Relaxed structures: Ge2PbC3

One point defect at a time was put into Ge2PbC3: Ge vacancy (site 2 of 2); Pb-on-Ge antisite (site 2 of 2); Cu interstitial. The perfect cell has 24 atoms. Its lattice was held, and the atoms relaxed.

A neutral Ge vacancy (site 2 of 2) in Ge2PbC3 (P3m1), 24-atom cell, relaxed in r2SCAN (VASP):
{"group": "P3m1", "cell": {"a": 6.791, "c": 8.668}, "sites": [["C", "1a", 0, 0, 0.3207], ["C", "1c", "2/3", "1/3", 0.7174], ["C", "1c", "2/3", "1/3", 0.8848], ["C", "3d", 0.1638, 0.3276, 0.8842], ["C", "3d", 0.1677, 0.3354, 0.718], ["C", "3d", 0.5099, 0.0198, 0.3267], ["Ge", "1b", "1/3", "2/3", 0.0042], ["Ge", "3d", 0.3315, 0.1657, 0.9721], ["Ge", "3d", 0.3377, 0.1689, 0.2578], ["Pb", "1a", 0, 0, 0.5886], ["Pb", "3d", 0.0003, 0.5001, 0.5841]]}

A neutral Ge vacancy (site 2 of 2) in Ge2PbC3 (P3m1), 24-atom cell, relaxed in PBEsol (GPAW):
{"group": "P3m1", "cell": {"a": 6.76, "c": 8.661}, "sites": [["C", "1a", 0, 0, 0.322], ["C", "1c", "2/3", "1/3", 0.7167], ["C", "1c", "2/3", "1/3", 0.8839], ["C", "3d", 0.1643, 0.3287, 0.8834], ["C", "3d", 0.1678, 0.3357, 0.7175], ["C", "3d", 0.508, 0.016, 0.3277], ["Ge", "1b", "1/3", "2/3", 0.0059], ["Ge", "3d", 0.3317, 0.1658, 0.9719], ["Ge", "3d", 0.3369, 0.1685, 0.2583], ["Pb", "1a", 0, 0, 0.5881], ["Pb", "3d", 0.0003, 0.5001, 0.5837]]}

A neutral Pb-on-Ge antisite (site 2 of 2) in Ge2PbC3 (P3m1), 24-atom cell, relaxed in r2SCAN (VASP):
{"group": "P3m1", "cell": {"a": 6.791, "c": 8.668}, "sites": [["C", "1b", "1/3", "2/3", 0.7185], ["C", "1b", "1/3", "2/3", 0.8935], ["C", "1c", "2/3", "1/3", 0.3267], ["C", "3d", 0.1786, 0.3573, 0.3368], ["C", "3d", 0.335, 0.1675, 0.884], ["C", "3d", 0.3363, 0.1682, 0.7084], ["Ge", "1a", 0, 0, 0.9506], ["Ge", "3d", 0.0005, 0.5002, 0.9713], ["Ge", "3d", 0.0043, 0.5021, 0.2589], ["Pb", "1a", 0, 0, 0.2469], ["Pb", "1c", "2/3", "1/3", 0.5911], ["Pb", "3d", 0.1688, 0.3375, 0.5983]]}

A neutral Pb-on-Ge antisite (site 2 of 2) in Ge2PbC3 (P3m1), 24-atom cell, relaxed in PBEsol (GPAW):
{"group": "P3m1", "cell": {"a": 6.76, "c": 8.661}, "sites": [["C", "1b", "1/3", "2/3", 0.7186], ["C", "1b", "1/3", "2/3", 0.892], ["C", "1c", "2/3", "1/3", 0.3278], ["C", "3d", 0.1778, 0.3557, 0.3379], ["C", "3d", 0.3354, 0.1677, 0.8829], ["C", "3d", 0.3363, 0.1682, 0.709], ["Ge", "1a", 0, 0, 0.9508], ["Ge", "3d", 0.0002, 0.5001, 0.9715], ["Ge", "3d", 0.0035, 0.5018, 0.2591], ["Pb", "1a", 0, 0, 0.247], ["Pb", "1c", "2/3", "1/3", 0.5902], ["Pb", "3d", 0.1686, 0.3373, 0.5974]]}

A neutral Cu interstitial in Ge2PbC3 (P3m1), 24-atom cell, relaxed in r2SCAN (VASP):
{"group": "P3m1", "cell": {"a": 6.791, "c": 8.668}, "sites": [["C", "1a", 0, 0, 0.7583], ["C", "1a", 0, 0, 0.9263], ["C", "1b", "1/3", "2/3", 0.3352], ["C", "3d", 0.3373, 0.1686, 0.306], ["C", "3d", 0.5002, 0.0003, 0.7137], ["C", "3d", 0.5005, 0.0009, 0.8863], ["Cu", "1a", 0, 0, 0.4101], ["Ge", "1c", "2/3", "1/3", 0.2493], ["Ge", "1c", "2/3", "1/3", 0.9694], ["Ge", "3d", 0.1717, 0.3433, 0.9749], ["Ge", "3d", 0.1749, 0.3498, 0.2483], ["Pb", "1b", "1/3", "2/3", 0.5967], ["Pb", "3d", 0.3219, 0.1609, 0.6078]]}

A neutral Cu interstitial in Ge2PbC3 (P3m1), 24-atom cell, relaxed in PBEsol (GPAW):
{"group": "P3m1", "cell": {"a": 6.76, "c": 8.661}, "sites": [["C", "1a", 0, 0, 0.7559], ["C", "1a", 0, 0, 0.9245], ["C", "1b", "1/3", "2/3", 0.3377], ["C", "3d", 0.0001, 0.5, 0.7138], ["C", "3d", 0.3364, 0.1682, 0.3079], ["C", "3d", 0.5004, 0.0009, 0.8855], ["Cu", "1a", 0, 0, 0.4099], ["Ge", "1c", "2/3", "1/3", 0.2504], ["Ge", "1c", "2/3", "1/3", 0.9697], ["Ge", "3d", 0.1717, 0.3433, 0.9742], ["Ge", "3d", 0.1753, 0.3507, 0.2486], ["Pb", "1b", "1/3", "2/3", 0.5965], ["Pb", "3d", 0.323, 0.1615, 0.6073]]}
